Monoclinic Sc2Ti2Ni8AlGa3 from first principles

Sc2Ti2Ni8AlGa3 was built from ScZrNi4Al2 (P-6m2) by replacing Zr by Ti, then replacing 75% of the Al by Ga in an ordered pattern.

Our DFT code relaxed the cell in r2SCAN, with our DFT code's soft PAW datasets, plane waves to 500 eV, Gaussian smearing of 0.1 eV. That geometry also served for the hybrid HSE06 (our DFT code). A copy was also relaxed with the machine-learned potential SevenNet-0.

Computing times, on virtual CPUs of a shared AMD EPYC server
Method | k-points | One run
r2SCAN (our DFT code) | 8×8×8 | 3.3 min on 6 CPUs
r2SCAN (VASP) | 8×8×8 | not given
HSE06 (our DFT code) | 8×8×8 | 4.3 min on 16 CPUs
SevenNet-0 | n/a | under 1 s on 1 CPU
One run is the wall time to compute the 16-atom cell from scratch, at fixed geometry with those k-points, plus any analysis of its bands, orbitals and charges, which differs between methods.

The properties listed below are for a state with no moment on Ni. HSE06 tends to make a metal's bands too wide and its moments too large, so a GGA is often nearer to measurement. The density of states is a broadened average over interpolated bands, and can be 20% or more from the value at the Fermi level itself.

The crystal is monoclinic (Cm). Its primitive cell in extended XYZ format, in Å:
16
Lattice="-4.0131 0 0 0 6.954 0.0002 2.0065 -3.4772 -7.8333" pbc="T T T"
Ga 0 -2.317 -5.823
Ga -2.007 1.158 -5.803
Ga 0 4.636 -2.016
Al -2.007 1.159 -2.044
Sc 0 6.948 -0.001
Sc 0 0.007 -7.827
Ni -2.007 3.478 -5.136
Ni 0 -0.001 -5.131
Ni -2.007 3.474 -2.693
Ni 0 0.002 -2.688
Ni -2.007 -1.159 -6.449
Ni 0 2.318 -6.442
Ni -2.007 5.798 -1.394
Ni 0 2.315 -1.385
Ti -2.007 -1.17 -3.924
Ti 0 2.328 -3.911

Formation energy (eV/atom): r2SCAN gives −0.554, SevenNet-0 gives −0.591
Volume per atom (Å³): r2SCAN gives 13.66, SevenNet-0 gives 13.97
Bulk modulus (GPa): SevenNet-0 gives 136
Density of states within 0.4 eV of E_F (states/eV per atom): r2SCAN gives 0.66, HSE06 gives 0.52

It has no band gap in r2SCAN. It has none in HSE06 either.

At 0 K, SevenNet-0 finds no imaginary vibration in a supercell of 32 atoms.